Computed properties of Hf2Nb3TiC6 (C2/m)

The starting structure is that of HfNbC2 (R-3m), with 1/3 of the Hf replaced by Ti in one ordered arrangement.

The geometry is from r2SCAN (our DFT code, 500 eV cutoff) under symmetry constraints. Values from PBEsol (our DFT code) and the machine-learned potential PET-OMat-S follow a separate relaxation.

Computing times, on virtual CPUs of a shared AMD EPYC server
Method | k-points | One run
r2SCAN (our DFT code) | 9×9×9 | 97 s on 2 CPUs
r2SCAN (VASP) | 9×9×9 | not given
PBEsol (our DFT code) | 9×9×9 | 69 s on 2 CPUs
HSE06 (our DFT code) | 9×9×9 | 92 s on 16 CPUs
PET-OMat-S | n/a | under 1 s on 1 CPU
One run is the wall time to compute the 12-atom cell from scratch, at fixed geometry with those k-points, plus any analysis of its bands, orbitals and charges, which differs between methods.

The formation energy's elemental references include diamond-cubic C. The density of states is a broadened average over interpolated bands, and can be 20% or more from the value at the Fermi level itself.

data_Hf2Nb3TiC6
_symmetry_space_group_name_H-M 'C2/m'
_symmetry_Int_Tables_number 12
_cell_length_a 10.593
_cell_length_b 3.185
_cell_length_c 9.029
_cell_angle_alpha 90
_cell_angle_beta 115.38
_cell_angle_gamma 90
loop_
_atom_site_label
_atom_site_fract_x
_atom_site_fract_y
_atom_site_fract_z
C1 0.6638 0 0.0842
C2 0.0046 0 0.2545
C3 0.3361 0 0.4211
Ti1 0 0 0.5
Nb1 0 0 0
Nb2 0.3322 0 0.6623
Hf1 0.3349 0 0.1708

Formation energy (eV/atom): r2SCAN gives −0.914, PBEsol gives −0.818, PET-OMat-S gives −0.763
Volume per atom (Å³): r2SCAN gives 11.47, PBEsol gives 11.22, PET-OMat-S gives 11.58
Bulk modulus (GPa): PBEsol gives 286, PET-OMat-S gives 257
Density of states within 0.4 eV of E_F (states/eV per atom): r2SCAN gives 0.29, PBEsol gives 0.31
Shear modulus (GPa): PBEsol gives 208, PET-OMat-S gives 174
Debye temperature from elasticity (K): PBEsol gives 693, PET-OMat-S gives 639
Highest phonon at Γ (cm⁻¹): PBEsol gives 713, PET-OMat-S gives 686

It has no band gap in r2SCAN. It has none in HSE06 either.

At 0 K, PBEsol finds no imaginary vibration at the zone centre.